Eu2Mg4SiGe3 (Amm2)

This crystal was derived from BaMg2Ge2 (I4/mmm) by replacing Ba by Eu, then replacing 25% of the Ge by Si in an ordered pattern.

We optimised the atoms and lattice with plane-wave PBEsol in VASP, keeping the symmetry. For comparison we relaxed it with the machine-learned potential PET-OMat-S and r2SCAN (VASP).

Computing times, on virtual CPUs of a shared AMD EPYC server
Method | k-points | One run
PBEsol (VASP) | 6×5×6 | 12 min on 16 CPUs
r2SCAN (VASP) | 6×5×6 | 17 min on 16 CPUs
PET-OMat-S | n/a | under 1 s on 1 CPU
One run is the wall time to compute the 10-atom cell from scratch, at fixed geometry with those k-points, plus any analysis of its bands, orbitals and charges, which differs between methods.

PBEsol: Without U the 4f levels lie too near the Fermi level. r2SCAN: Without U the 4f levels lie too near the Fermi level. The density of states is a broadened average over interpolated bands, and can be 20% or more from the value at the Fermi level itself. The spins were started parallel, and another order may lie lower.

The crystal is orthorhombic (Amm2). Its primitive cell in extended XYZ format, in Å:
10
Lattice="4.3293 4.3293 0 4.3345 -4.3345 0 -2.1646 -2.1646 -5.7286" pbc="T T T"
Mg 2.165 -4.32 -2.857
Mg 2.169 -0.014 -2.857
Mg 4.32 -2.165 -2.857
Mg 0.014 -2.169 -2.857
Si 2.167 -2.167 -1.225
Ge 2.165 2.165 -1.244
Ge 0 0 -4.481
Ge 4.332 -0.003 -4.522
Eu 0 0 -0.004
Eu 4.332 -0.003 -0.009

Formation energy (eV/atom): PBEsol gives −0.487, PET-OMat-S gives −0.456
Spin moment per atom (μB): PBEsol gives 1.40, r2SCAN gives 1.43
Volume per atom (Å³): PBEsol gives 21.50, PET-OMat-S gives 22.55, r2SCAN gives 22.00
Bulk modulus (GPa): PET-OMat-S gives 49
Density of states within 0.4 eV of E_F (states/eV per atom): PBEsol gives 1.31, r2SCAN gives 0.85

It has no band gap in PBEsol, and the states at the Fermi level are mainly Eu f.

At 0 K, PET-OMat-S finds no imaginary vibration in a supercell of 80 atoms.